Crystal record: SrZrF6 (P312)

SrZrF6 was derived from SrSnF6 (P312) by replacing Sn by Zr.

Method
The geometry is from r2SCAN (our DFT code, 500 eV cutoff) under symmetry constraints. Single-point runs followed with the hybrid HSE06 (VASP). Values from PBEsol (our DFT code) and the machine-learned potential PET-MAD-S 1.6 follow a separate relaxation.

Computing times, on virtual CPUs of a shared AMD EPYC server
Method | k-points | One run
r2SCAN (our DFT code) | 5×5×5 | 32 s on 1 CPU
PBEsol (our DFT code) | 5×5×5 | 21 s on 1 CPU
MS2 (GPAW) | 5×5×5 | not given
MS0 (VASP) | 5×5×5 | not given
HSE06 (VASP) | 3×3×3 | not given
DD-r2SCANH (our DFT code) | 3×3×3 | 51 s on 1 CPU
HSE06+BSE (VASP) | 4×4×4 | not given
PET-MAD-S 1.6 | n/a | under 1 s on 1 CPU
One run is the wall time to compute the 8-atom cell from scratch, at fixed geometry with those k-points, plus any analysis of its bands, orbitals and charges, which differs between methods. One run of DD-r2SCANH (our DFT code) leaves out the run for its permittivity. The time of a method with +BSE in its name includes its semilocal bands and screening, but not the run whose gap it borrows.

Structure
data_SrZrF6
_symmetry_space_group_name_H-M 'P312'
_symmetry_Int_Tables_number 149
_cell_length_a 5.586
_cell_length_b 5.586
_cell_length_c 5.391
_cell_angle_alpha 90
_cell_angle_beta 90
_cell_angle_gamma 120
loop_
_atom_site_label
_atom_site_fract_x
_atom_site_fract_y
_atom_site_fract_z
F1 0.0553 0.3651 0.2779
Sr1 0 0 0
Zr1 0.3333 0.6667 0.5

Sr has 6 F at 2.42 Å; Zr has 6 F at 2.02 Å.

Properties
Band gap (eV): r2SCAN gives 7.90, HSE06 gives 9.46, PBEsol gives 7.20
Formation energy (eV/atom): r2SCAN gives −4.098, PBEsol gives −3.827, PET-MAD-S 1.6 gives −4.127
Volume per atom (Å³): r2SCAN gives 18.21, PBEsol gives 18.46, PET-MAD-S 1.6 gives 18.06
Mean static permittivity: r2SCAN gives 6.5, PBEsol gives 6.4
Bulk modulus (GPa): PBEsol gives 19, PET-MAD-S 1.6 gives 24
Long-wavelength refractive index: r2SCAN gives 1.42, PBEsol gives 1.44

In r2SCAN the gap is nearly direct; the valence edge is mainly F p; the conduction edge is mainly Zr d. The hybrid DD-r2SCANH in our DFT code disagrees on the band gap, giving 13.49 eV. Excitons were added by the Bethe-Salpeter equation (HSE06+BSE, in VASP), on PBEsol bands moved rigidly to the gap of HSE06. In tests, such excitons' binding energies lay up to 35% above those of published calculations. The ions are held still. In a polar crystal their screening weakens the real binding, at times severalfold if it is well under 1 eV. The equation's k-mesh and limited bands can put its refractive index 5% off, or 10% near the absorption edge. HSE06's gap is often 1 to 3 eV too narrow in a wide-gap crystal, and about 1 eV in a thin film, which puts the excitons too low by as much, and an index up to 15% too high. In HSE06+BSE, the lowest direct exciton's binding energy is 3.82 eV, the lowest bright exciton's energy is 6.30 eV and the mean refractive index at 589 nm is 1.51. The binding energy counts from the smallest direct gap, and that exciton is dark or weak.

Stability
At 0 K, r2SCAN finds no imaginary vibration at the zone centre.